Relaxed structures: Ga5N4P

In Ga5N4P, every P atom was replaced by As or Sb. Each began in the structure of Ga5N4P, and the atoms and the lattice relaxed within its symmetry.

Ga5N4P (R3m), relaxed in r2SCAN+SOC (our DFT code):
{"group": "R3m", "cell": {"a": 3.3, "c": 41.085}, "sites": [["Ga", "3a", 0, 0, 0.2046], ["Ga", "3a", 0, 0, 0.3915], ["Ga", "3a", 0, 0, 0.6002], ["Ga", "3a", 0, 0, 0.8093], ["Ga", "3a", 0, 0, 0.9958], ["N", "3a", 0, 0, 0.0435], ["N", "3a", 0, 0, 0.252], ["N", "3a", 0, 0, 0.6478], ["N", "3a", 0, 0, 0.8565], ["P", "3a", 0, 0, 0.4487]]}

Ga5N4P (R3m), relaxed in TM (VASP):
{"group": "R3m", "cell": {"a": 3.299, "c": 41.207}, "sites": [["Ga", "3a", 0, 0, 0.2048], ["Ga", "3a", 0, 0, 0.3914], ["Ga", "3a", 0, 0, 0.6003], ["Ga", "3a", 0, 0, 0.8092], ["Ga", "3a", 0, 0, 0.9959], ["N", "3a", 0, 0, 0.0436], ["N", "3a", 0, 0, 0.2521], ["N", "3a", 0, 0, 0.6479], ["N", "3a", 0, 0, 0.8564], ["P", "3a", 0, 0, 0.4483]]}

Ga5N4P (R3m), relaxed in rMS-RPBEl (VASP):
{"group": "R3m", "cell": {"a": 3.322, "c": 41.37}, "sites": [["Ga", "3a", 0, 0, 0.0041], ["Ga", "3a", 0, 0, 0.1907], ["Ga", "3a", 0, 0, 0.3995], ["Ga", "3a", 0, 0, 0.6085], ["Ga", "3a", 0, 0, 0.7953], ["N", "3a", 0, 0, 0.1438], ["N", "3a", 0, 0, 0.3522], ["N", "3a", 0, 0, 0.748], ["N", "3a", 0, 0, 0.9566], ["P", "3a", 0, 0, 0.5513]]}

Ga5N4P (R3m), relaxed in HSE06 (our DFT code):
{"group": "R3m", "cell": {"a": 3.3, "c": 41.081}, "sites": [["Ga", "3a", 0, 0, 0.2046], ["Ga", "3a", 0, 0, 0.3916], ["Ga", "3a", 0, 0, 0.6002], ["Ga", "3a", 0, 0, 0.8093], ["Ga", "3a", 0, 0, 0.9958], ["N", "3a", 0, 0, 0.0434], ["N", "3a", 0, 0, 0.252], ["N", "3a", 0, 0, 0.6477], ["N", "3a", 0, 0, 0.8565], ["P", "3a", 0, 0, 0.4487]]}

Ga5N4As (R3m), relaxed in PBEsol (our DFT code):
{"group": "R3m", "cell": {"a": 3.28, "c": 42.398}, "sites": [["As", "3a", 0, 0, 0.4471], ["Ga", "3a", 0, 0, 0.2068], ["Ga", "3a", 0, 0, 0.3881], ["Ga", "3a", 0, 0, 0.6006], ["Ga", "3a", 0, 0, 0.8134], ["Ga", "3a", 0, 0, 0.9943], ["N", "3a", 0, 0, 0.041], ["N", "3a", 0, 0, 0.2528], ["N", "3a", 0, 0, 0.6468], ["N", "3a", 0, 0, 0.8589]]}

Ga5N4Sb (R3m), unstable to distortion according to a learned potential, relaxed in r2SCAN (our DFT code):
{"group": "R3m", "cell": {"a": 3.173, "c": 50.383}, "sites": [["Ga", "3a", 0, 0, 0.0109], ["Ga", "3a", 0, 0, 0.1663], ["Ga", "3a", 0, 0, 0.3959], ["Ga", "3a", 0, 0, 0.6255], ["Ga", "3a", 0, 0, 0.7808], ["N", "3a", 0, 0, 0.1269], ["N", "3a", 0, 0, 0.3573], ["N", "3a", 0, 0, 0.7422], ["N", "3a", 0, 0, 0.9723], ["Sb", "3a", 0, 0, 0.5719]]}

Ga5N4Sb (R3m), unstable to distortion according to a learned potential, relaxed in r2SCAN+SOC (our DFT code):
{"group": "R3m", "cell": {"a": 3.173, "c": 50.395}, "sites": [["Ga", "3a", 0, 0, 0.2192], ["Ga", "3a", 0, 0, 0.3745], ["Ga", "3a", 0, 0, 0.6041], ["Ga", "3a", 0, 0, 0.8337], ["Ga", "3a", 0, 0, 0.9891], ["N", "3a", 0, 0, 0.0276], ["N", "3a", 0, 0, 0.2579], ["N", "3a", 0, 0, 0.6428], ["N", "3a", 0, 0, 0.8731], ["Sb", "3a", 0, 0, 0.428]]}

Ga5N4Sb (R3m), unstable to distortion according to a learned potential, relaxed in rMS-RPBEl (VASP):
{"group": "R3m", "cell": {"a": 3.186, "c": 49.091}, "sites": [["Ga", "3a", 0, 0, 0.2165], ["Ga", "3a", 0, 0, 0.3776], ["Ga", "3a", 0, 0, 0.6034], ["Ga", "3a", 0, 0, 0.829], ["Ga", "3a", 0, 0, 0.9903], ["N", "3a", 0, 0, 0.0302], ["N", "3a", 0, 0, 0.2566], ["N", "3a", 0, 0, 0.6434], ["N", "3a", 0, 0, 0.87], ["Sb", "3a", 0, 0, 0.4331]]}

Ga5N4Sb (R3m), unstable to distortion according to a learned potential, relaxed in HSE06 (our DFT code):
{"group": "R3m", "cell": {"a": 3.17, "c": 49.512}, "sites": [["Ga", "3a", 0, 0, 0.2179], ["Ga", "3a", 0, 0, 0.376], ["Ga", "3a", 0, 0, 0.6038], ["Ga", "3a", 0, 0, 0.8314], ["Ga", "3a", 0, 0, 0.9896], ["N", "3a", 0, 0, 0.0289], ["N", "3a", 0, 0, 0.2572], ["N", "3a", 0, 0, 0.6431], ["N", "3a", 0, 0, 0.8715], ["Sb", "3a", 0, 0, 0.4307]]}
